Computed properties of Y2Ni4InSi3 (P-4m2)

Y2Ni4InSi3 was derived from La2Ni4GaSi3 (P-4m2) by replacing Ga by In, then replacing La by Y.

We optimised the atoms and lattice with plane-wave r2SCAN in VASP, keeping the symmetry. For comparison we relaxed it with the machine-learned potential SevenNet-l3i5.

Computing times, on virtual CPUs of a shared AMD EPYC server
Method | k-points | One run
r2SCAN (VASP) | 8×8×4 | 2.2 min on 12 CPUs
LAK (VASP) | 8×8×4 | 7.5 min on 4 CPUs
SevenNet-l3i5 | n/a | under 1 s on 1 CPU
One run is the wall time to compute the 10-atom cell from scratch, at fixed geometry with those k-points, plus any analysis of its bands, orbitals and charges, which differs between methods.

The properties listed below are for a state with no moment on Ni. Optical values are for the mean permittivity over polarisations, from direct transitions, broadened by 0.1 eV or more, and lack excitons, local fields and phonons. They have a k-mesh of their own (12×12×6), which can leave them a few per cent off. Free electrons have Gaussian fillings of 0.2 eV here, and an assumed damping of 0.1 eV. In tests on known metals, the reflectance of orange or red light was typically 5 points off, but up to 30 in coloured ones such as copper and gold. In tests on known crystals, the index and extinction at 193 nm were typically 0.1 off, and at times 0.6. The density of states is a broadened average over interpolated bands, and can be 20% or more from the value at the Fermi level itself.

Property | Method and value
Formation energy (eV/atom) | r2SCAN gives −0.722, SevenNet-l3i5 gives −0.697
Volume per atom (Å³) | r2SCAN gives 15.75, SevenNet-l3i5 gives 15.86
Reflectance at 589 nm (%) | r2SCAN gives 46.5
Refractive index at 589 nm | r2SCAN gives 2.53
Extinction coefficient at 193 nm | r2SCAN gives 2.19
Bulk modulus (GPa) | SevenNet-l3i5 gives 131
Density of states at E_F (states/eV per atom) | r2SCAN gives 0.55

It has no band gap in r2SCAN.

At 0 K, SevenNet-l3i5 finds no imaginary vibration in a supercell of 40 atoms.

The crystal is tetragonal (P-4m2). Its primitive cell in fractional coordinates:
a, b, c = 4.011, 4.011, 9.787 Å; α, β, γ = 90°, 90°, 90°
Si 0 0 0.5
Si 0 0.5 0.8798
Si 0.5 0 0.1202
Ni 0 0 0
Ni 0.5 0.5 0
Ni 0 0.5 0.6498
Ni 0.5 0 0.3502
In 0.5 0.5 0.5
Y 0 0.5 0.2377
Y 0.5 0 0.7623